Relaxed structures: MnTiO3

In MnTiO3, every Mn atom was replaced by Fe or Cd. Each began in the structure of MnTiO3, and the atoms and the lattice relaxed within its symmetry.

CdTiO3 (R3c), relaxed in PBE (GPAW) (doubtful):
{"group": "R3c", "cell": {"a": 5.4, "c": 13.924}, "sites": [["Cd", "6a", 0, 0, 0.2655], ["O", "18b", 0.075, 0.3349, 0.0663], ["Ti", "6a", 0, 0, 0.0019]]}

CdTiO3 (R3c), held on the lattice of MnTiO3, relaxed in PBE (GPAW):
{"group": "R3c", "cell": {"a": 5.189, "c": 14.024}, "sites": [["Cd", "6a", 0, 0, 0.2358], ["O", "18b", 0.0058, 0.4135, 0.2656], ["Ti", "6a", 0, 0, 0.0011]]}
